Trigonal Rb5CuBiAs from first principles

Rb5CuBiAs was built from Rb5CuSb2 (R-3m) by replacing 50% of the Sb by Bi in an ordered pattern, then replacing Sb by As.

We optimised the atoms and lattice with plane-wave HSE06 in VASP, keeping the symmetry. We then ran TASK (VASP) on the result. For comparison we relaxed it with r2SCAN (VASP) and the machine-learned potential SevenNet-l3i5.

Computing times, on virtual CPUs of a shared Intel Xeon server
Method | k-points | One run
HSE06 (VASP) | 3×3×3 | 4.1 min on 12 CPUs
r2SCAN (VASP) | 5×5×5 | 5.1 min on 4 CPUs
TASK (VASP) | 5×5×5 | 8.3 min on 2 CPUs
ωB97X (VASP) | 3×3×3 | 1.8 min on 16 CPUs
SevenNet-l3i5 | n/a | under 1 s on 1 CPU
One run is the wall time to compute the 8-atom cell from scratch, at fixed geometry with those k-points, plus any analysis of its bands, orbitals and charges, which differs between methods. Semilocal runs correct the energies, forces and stresses of HSE06 (VASP) for a coarse k-mesh, and a single run's time leaves them out.

Spin-orbit coupling is left out of the properties listed below, though the crystal holds Bi. TASK is a meta-GGA for band gaps, whose exchange depends strongly on the kinetic energy density, with LDA correlation. The HSE06 k-mesh is coarse, which can put its gap about 0.05 eV off.

Band gap (eV): HSE06 gives 0.84, r2SCAN gives 0.75, TASK gives 2.00
Formation energy (eV/atom): HSE06 gives −0.343, r2SCAN gives −0.410, SevenNet-l3i5 gives −0.279
Volume per atom (Å³): HSE06 gives 39.21, r2SCAN gives 38.38, SevenNet-l3i5 gives 39.80
Bulk modulus (GPa): SevenNet-l3i5 gives 14
Harmonic-mean electron mass (m_e): r2SCAN gives 0.190
Harmonic-mean hole mass (m_e): r2SCAN gives 1.26

In HSE06 the gap is indirect; the conduction edge is mainly Rb s, Cu d and Bi s. ωB97X typically makes a semiconductor's gap 4.2 eV too wide. The hybrid ωB97X in the program VASP disagrees on the band gap, giving 4.45 eV.

At 0 K, SevenNet-l3i5 finds no imaginary vibration in a supercell of 32 atoms.

The crystal is trigonal, R3m (No. 160, hexagonal axes), with a = 6.165 Å, c = 28.595 Å. Its sites are Cu 3a (0, 0, 0.5087); Rb 3a (0, 0, 0.9973), 3a (0, 0, 0.1362), 3a (0, 0, 0.8613), 3a (0, 0, 0.2787), 3a (0, 0, 0.7120); Bi 3a (0, 0, 0.4166); As 3a (0, 0, 0.5892).